Relaxed structures: Nb2V3Al

In Nb2V3Al, every V atom was replaced by Mo or W. Each began in the structure of Nb2V3Al, and the atoms and the lattice relaxed within its symmetry.

Nb2V3Al (R-3m), relaxed in vdW-DF3-opt2 (Quantum ESPRESSO):
{"group": "R-3m", "cell": {"a": 4.884, "c": 13.101}, "sites": [["Al", "3a", 0, 0, 0], ["Nb", "6c", 0, 0, 0.3746], ["V", "9d", 0, 0.5, 0.5]]}

Nb2V3Al (R-3m), relaxed in r2SCAN+SOC (our DFT code):
{"group": "R-3m", "cell": {"a": 4.907, "c": 13.132}, "sites": [["Al", "3a", 0, 0, 0], ["Nb", "6c", 0, 0, 0.3745], ["V", "9d", 0, 0.5, 0.5]]}

Nb2V3Al (R-3m), relaxed in HSE12s (our DFT code):
{"group": "R-3m", "cell": {"a": 4.87, "c": 13.098}, "sites": [["Al", "3a", 0, 0, 0], ["Nb", "6c", 0, 0, 0.3743], ["V", "9d", 0, 0.5, 0.5]]}

Nb2Mo3Al (R-3m), relaxed in PBEsol (our DFT code):
{"group": "R-3m", "cell": {"a": 5.107, "c": 13.028}, "sites": [["Al", "3a", 0, 0, 0], ["Mo", "9d", 0, 0.5, 0.5], ["Nb", "6c", 0, 0, 0.3763]]}

Nb2Mo3Al (R-3m), relaxed in vdW-DF3-opt2 (Quantum ESPRESSO):
{"group": "R-3m", "cell": {"a": 5.128, "c": 13.069}, "sites": [["Al", "3a", 0, 0, 0], ["Mo", "9d", 0, 0.5, 0.5], ["Nb", "6c", 0, 0, 0.3762]]}

Nb2Mo3Al (R-3m), relaxed in r2SCAN+SOC (our DFT code):
{"group": "R-3m", "cell": {"a": 5.136, "c": 13.147}, "sites": [["Al", "3a", 0, 0, 0], ["Mo", "9d", 0, 0.5, 0.5], ["Nb", "6c", 0, 0, 0.3762]]}

Nb2Mo3Al (R-3m), relaxed in HSE12s (our DFT code):
{"group": "R-3m", "cell": {"a": 5.105, "c": 13.078}, "sites": [["Al", "3a", 0, 0, 0], ["Mo", "9d", 0, 0.5, 0.5], ["Nb", "6c", 0, 0, 0.3764]]}

Nb2Mo3Al (R-3m), relaxed in HSE06 (our DFT code):
{"group": "R-3m", "cell": {"a": 5.114, "c": 13.083}, "sites": [["Al", "3a", 0, 0, 0], ["Mo", "9d", 0, 0.5, 0.5], ["Nb", "6c", 0, 0, 0.3764]]}

Nb2W3Al (R-3m), relaxed in PBEsol (our DFT code):
{"group": "R-3m", "cell": {"a": 5.156, "c": 13.005}, "sites": [["Al", "3a", 0, 0, 0], ["Nb", "6c", 0, 0, 0.3765], ["W", "9d", 0, 0.5, 0.5]]}

Nb2W3Al (R-3m), relaxed in vdW-DF3-opt2 (Quantum ESPRESSO):
{"group": "R-3m", "cell": {"a": 5.178, "c": 13.035}, "sites": [["Al", "3a", 0, 0, 0], ["Nb", "6c", 0, 0, 0.3764], ["W", "9d", 0, 0.5, 0.5]]}

Nb2W3Al (R-3m), relaxed in r2SCAN+SOC (our DFT code):
{"group": "R-3m", "cell": {"a": 5.182, "c": 13.087}, "sites": [["Al", "3a", 0, 0, 0], ["Nb", "6c", 0, 0, 0.3765], ["W", "9d", 0, 0.5, 0.5]]}

Nb2W3Al (R-3m), relaxed in HSE12s (our DFT code):
{"group": "R-3m", "cell": {"a": 5.157, "c": 13.063}, "sites": [["Al", "3a", 0, 0, 0], ["Nb", "6c", 0, 0, 0.3766], ["W", "9d", 0, 0.5, 0.5]]}

Nb2W3Al (R-3m), relaxed in HSE06 (our DFT code):
{"group": "R-3m", "cell": {"a": 5.163, "c": 13.073}, "sites": [["Al", "3a", 0, 0, 0], ["Nb", "6c", 0, 0, 0.3766], ["W", "9d", 0, 0.5, 0.5]]}

Nb2W3Al (R-3m), held on the lattice of Nb2V3Al, relaxed in r2SCAN (our DFT code):
{"group": "R-3m", "cell": {"a": 4.907, "c": 13.131}, "sites": [["Al", "3a", 0, 0, 0], ["Nb", "6c", 0, 0, 0.3759], ["W", "9d", 0, 0.5, 0.5]]}

Nb2W3Al (R-3m), held on the lattice of Nb2V3Al, relaxed in PBEsol (our DFT code):
{"group": "R-3m", "cell": {"a": 4.867, "c": 13.047}, "sites": [["Al", "3a", 0, 0, 0], ["Nb", "6c", 0, 0, 0.3758], ["W", "9d", 0, 0.5, 0.5]]}

Nb2W3Al (R-3m), held on the lattice of Nb2V3Al, relaxed in vdW-DF3-opt2 (Quantum ESPRESSO):
{"group": "R-3m", "cell": {"a": 4.884, "c": 13.1}, "sites": [["Al", "3a", 0, 0, 0], ["Nb", "6c", 0, 0, 0.3757], ["W", "9d", 0, 0.5, 0.5]]}

Nb2W3Al (R-3m), held on the lattice of Nb2V3Al, relaxed in r2SCAN+SOC (our DFT code):
{"group": "R-3m", "cell": {"a": 4.907, "c": 13.132}, "sites": [["Al", "3a", 0, 0, 0], ["Nb", "6c", 0, 0, 0.3759], ["W", "9d", 0, 0.5, 0.5]]}

Nb2W3Al (R-3m), held on the lattice of Nb2V3Al, relaxed in HSE12s (our DFT code):
{"group": "R-3m", "cell": {"a": 4.87, "c": 13.096}, "sites": [["Al", "3a", 0, 0, 0], ["Nb", "6c", 0, 0, 0.3761], ["W", "9d", 0, 0.5, 0.5]]}

Nb2W3Al (R-3m), held on the lattice of Nb2V3Al, relaxed in HSE06 (our DFT code):
{"group": "R-3m", "cell": {"a": 4.875, "c": 13.113}, "sites": [["Al", "3a", 0, 0, 0], ["Nb", "6c", 0, 0, 0.3761], ["W", "9d", 0, 0.5, 0.5]]}
